Relaxed structures: HfVS4

In HfVS4, the spins of the V atoms were started parallel, alternating in sign from one plane of V to the next, or absent. The atoms, the lattice and the sizes of the moments relaxed in each state.

HfVS4 (P-6m2), spins ferromagnetic, relaxed in PBE+D3(BJ) (VASP):
{"group": "P-6m2", "cell": {"a": 3.341, "c": 11.752}, "sites": [["Hf", "1c", "1/3", "2/3", 0], ["S", "2g", 0, 0, 0.1367], ["S", "2h", "1/3", "2/3", 0.3782], ["V", "1b", 0, 0, 0.5]]}

HfVS4 (P-6m2), spins alternating (0001) planes, relaxed in PBE+D3(BJ) (VASP):
{"group": "P-6m2", "cell": {"a": 3.341, "c": 11.762}, "sites": [["Hf", "1c", "1/3", "2/3", 0], ["S", "2g", 0, 0, 0.1366], ["S", "2h", "1/3", "2/3", 0.3783], ["V", "1b", 0, 0, 0.5]]}

HfVS4 (started in P-6m2), spins alternating (10-10) planes, relaxed in PBE+D3(BJ) (VASP):
{"group": "Amm2", "cell": {"a": 11.658, "b": 3.339, "c": 5.789}, "sites": [["Hf", "2a", 0, 0, 0.6657], ["S", "4c", 0.1377, 0, 0.3324], ["S", "4c", 0.3785, 0, 0.6678], ["V", "2b", 0.5, 0, 0.3339]]}

HfVS4 (P-6m2), no spin, relaxed in PBE+D3(BJ) (VASP):
{"group": "P-6m2", "cell": {"a": 3.341, "c": 11.641}, "sites": [["Hf", "1c", "1/3", "2/3", 0], ["S", "2g", 0, 0, 0.1378], ["S", "2h", "1/3", "2/3", 0.3786], ["V", "1b", 0, 0, 0.5]]}
